Computed properties of Al4Bi2AsSb (P-42m)

Al4Bi2AsSb was derived from In4P2AsSb (P-42m; itself made from In2PAs by substitution) by replacing In by Al, then replacing P by Bi.

Method
r2SCAN: meta-GGA DFT (VASP), gave the structure
G0W0@PBEsol: many-body GW (VASP), at the r2SCAN geometry
PBEsol: plane-wave DFT (VASP), relaxed for itself
PET-OMAD-S: machine-learned potential, relaxed for itself

Computing times, on virtual CPUs of a shared Intel Xeon server
Method | k-points | One run
r2SCAN (VASP) | 5×5×5 | not given
r2SCAN (GPAW) | 5×5×5 | 3.7 min on 4 CPUs
PBEsol (VASP) | 5×5×5 | not given
rSCAN (VASP) | 5×5×5 | not given
HSE06@PBE (GPAW) | 3×3×3 | 84 s on 2 CPUs
G0W0@PBEsol (VASP) | 2×2×2 | not given
PET-OMAD-S | n/a | under 1 s on 1 CPU
One run is the wall time to compute the 8-atom cell from scratch, at fixed geometry with those k-points, plus any analysis of its bands, orbitals and charges, which differs between methods.

The G0W0@PBEsol gap is rough, as its k-mesh is coarse. Spin-orbit coupling is left out of the properties listed below, though the crystal holds Bi.

Structure
Tetragonal, P-42m (No. 111), with a = 6.132 Å, c = 6.152 Å
Bi 2f (0, 1/2, 1/2)
As 1d (1/2, 1/2, 0)
Al 4n (0.260, 0.260, 0.234)
Sb 1a (0, 0, 0)

Properties
Property | Method and value
Band gap (eV) | r2SCAN gives 0.76, G0W0@PBEsol gives 0.85, PBEsol gives 0.30
Formation energy (eV/atom) | r2SCAN gives −0.183, PBEsol gives −0.049, PET-OMAD-S gives −0.048
Volume per atom (Å³) | r2SCAN gives 28.92, PBEsol gives 28.80, PET-OMAD-S gives 28.76
Bulk modulus (GPa) | r2SCAN gives 54, PBEsol gives 52, PET-OMAD-S gives 48
Harmonic-mean electron mass (m_e) | r2SCAN gives 0.062, PBEsol gives 0.028
Harmonic-mean hole mass (m_e) | r2SCAN gives 0.12, PBEsol gives 0.07
Shear modulus (GPa) | r2SCAN gives 32, PBEsol gives 27, PET-OMAD-S gives 25

In r2SCAN the gap is direct; the conduction edge is mainly Al s and As s.

Stability
At 0 K, PBEsol finds no imaginary vibration at the zone centre.